Hexagonal NbWB4 from first principles

The starting structure is that of WB2 (P6_3/mmc), with 1/2 of the W replaced by Nb in one ordered arrangement.

GPAW relaxed the cell in PBE, with GPAW's PBE PAW data sets, plane waves to 550 eV, Gaussian smearing of 0.1 eV. A copy was also relaxed with the machine-learned potential PET-OMat-S.

Computing times, on virtual CPUs of a shared server
Method | k-points | One run
PBE (GPAW) | 11×11×2 | 2.3 min on 2 CPUs
SCAN (VASP) | 11×11×2 | not given
PET-OMat-S | n/a | under 1 s on 1 CPU
One run is the wall time to compute the 12-atom cell from scratch, at fixed geometry with those k-points, plus any analysis of its bands, orbitals and charges, which differs between methods.

The density of states is a broadened average over interpolated bands, and can be 20% or more from the value at the Fermi level itself.

data_NbWB4
_symmetry_space_group_name_H-M 'P-6m2'
_symmetry_Int_Tables_number 187
_cell_length_a 3.036
_cell_length_b 3.036
_cell_length_c 14.338
_cell_angle_alpha 90
_cell_angle_beta 90
_cell_angle_gamma 120
loop_
_atom_site_label
_atom_site_fract_x
_atom_site_fract_y
_atom_site_fract_z
B1 0.6667 0.3333 0.2762
B2 0 0 0.2344
B3 0.3333 0.6667 0
B4 0 0 0
B5 0.6667 0.3333 0.5
B6 0.3333 0.6667 0.5
Nb1 0.6667 0.3333 0.117
W1 0 0 0.3886

Method | Formation energy (eV/atom) | Volume per atom (Å³) | Bulk modulus (GPa) | Density of states within 0.4 eV of E_F (states/eV per atom)
PBE | −0.509 | 9.54 | n/a | 0.24
PET-OMat-S | −0.451 | 9.59 | 290 | n/a

It has no band gap in PBE, and the states at the Fermi level are mainly W d and Nb d.

At 0 K, PET-OMat-S finds no imaginary vibration in a supercell of 48 atoms.